Computed properties of Sb4Se5S (Pmn21)

Sb4Se5S was built from Sb2Se3 (Pnma) by replacing 16.7% of the Se by S in an ordered pattern.

How was it computed?
PBE+D3(BJ): plane-wave DFT (VASP), gave the structure
PBE0@PBE: hybrid DFT (GPAW), at the PBE+D3(BJ) geometry

Computing times, on virtual CPUs of a shared server
Method | k-points | One run
PBE+D3(BJ) (VASP) | 2×5×2 | not given
r2SCAN (VASP) | 2×5×2 | not given
PBE0@PBE (GPAW) | 1×3×1 | 75 s on 6 CPUs
One run is the wall time to compute the 20-atom cell from scratch, at fixed geometry with those k-points, plus any analysis of its bands, orbitals and charges, which differs between methods.

The PBE0@PBE k-mesh misses a band edge, which was reached by a step of 0.10 eV along the PBE+D3(BJ) bands. The formation energy's elemental references include the S8 molecule.

What does the calculation predict?
Band gap (eV): PBE+D3(BJ) gives 0.81, PBE0@PBE gives 1.87
Formation energy (eV/atom): PBE+D3(BJ) gives −0.283
Volume per atom (Å³): PBE+D3(BJ) gives 26.03

In PBE+D3(BJ) the gap is nearly direct; the valence edge is mainly Se p.

What has been measured?
The measured band gap is 1.2 eV (Yang et al., 2015; one of 2 reports; on samples of about this composition whose sites are disordered), while PBE0@PBE gives 1.87 eV.

What is known of its stability?
At 0 K, the machine-learned potential SevenNet-0+D3(BJ) finds no imaginary vibration in a supercell of 80 atoms. Its PBE+D3(BJ) energy of mixing from Sb2Se3 and Sb2S3 in the Pnma structure is +4 meV/atom.

Where are the atoms?
data_Sb4Se5S
_symmetry_space_group_name_H-M 'Pmn21'
_symmetry_Int_Tables_number 31
_cell_length_a 3.966
_cell_length_b 11.677
_cell_length_c 11.239
_cell_angle_alpha 90
_cell_angle_beta 90
_cell_angle_gamma 90
loop_
_atom_site_label
_atom_site_fract_x
_atom_site_fract_y
_atom_site_fract_z
S1 0 0.2071 0.6271
Se1 0 0.6911 0.8662
Se2 0 0.5332 0.1995
Se3 0 0.0365 0.3084
Se4 0 0.882 0.5538
Se5 0 0.3745 0.9443
Sb1 0 0.4033 0.5381
Sb2 0 0.8948 0.9679
Sb3 0 0.7333 0.3239
Sb4 0 0.2291 0.1707